Crystal record: LaAlSe3 (R-3c)

This crystal was modelled from InAlO3 (R-3c; itself made from LaAlO3 by substitution) by replacing In by Ga, then replacing O by Se, then replacing Ga by La.

Method
We optimised the atoms and lattice with plane-wave PBEsol in VASP, keeping the symmetry. For comparison we relaxed it with the machine-learned potential PET-MAD-S 1.6.

Computing times, on virtual CPUs of a shared server
Method | k-points | One run
PBEsol (VASP) | 6×6×6 | 5.8 min on 1 CPU
PET-MAD-S 1.6 | n/a | 1 s on 1 CPU
One run is the wall time to compute the 10-atom cell from scratch, at fixed geometry with those k-points, plus any analysis of its bands, orbitals and charges, which differs between methods.

The cell's proportions changed by 24% as it relaxed. A machine-learned potential finds that this structure, once disturbed, distorts and gains at least 25 meV per atom.

Properties
Property | PBEsol | PET-MAD-S 1.6
Band gap (eV) | 0.63 | n/a
Formation energy (eV/atom) | −1.329 | −1.574
Volume per atom (Å³) | 23.28 | 23.86
Harmonic-mean electron mass (m_e) | 0.691 | n/a
Harmonic-mean hole mass (m_e) | 0.30 | n/a

In PBEsol the gap is direct; the valence edge is mainly Se p. PBE in the program GPAW has no result, as it didn't converge within the allowed steps.

Stability
At 0 K, PET-MAD-S 1.6 finds a vibration that is very soft or unstable.

Structure
The crystal is trigonal (R-3c). Its primitive cell in fractional coordinates:
a, b, c = 6.692, 6.692, 6.692 Å; α, β, γ = 64.5°, 64.5°, 64.5°
Se 0.8387 0.25 0.6613
Se 0.25 0.6613 0.8387
Se 0.6613 0.8387 0.25
Se 0.1613 0.75 0.3387
Se 0.3387 0.1613 0.75
Se 0.75 0.3387 0.1613
Al 0 0 0
Al 0.5 0.5 0.5
La 0.25 0.25 0.25
La 0.75 0.75 0.75

Al has 6 Se at 2.53 Å.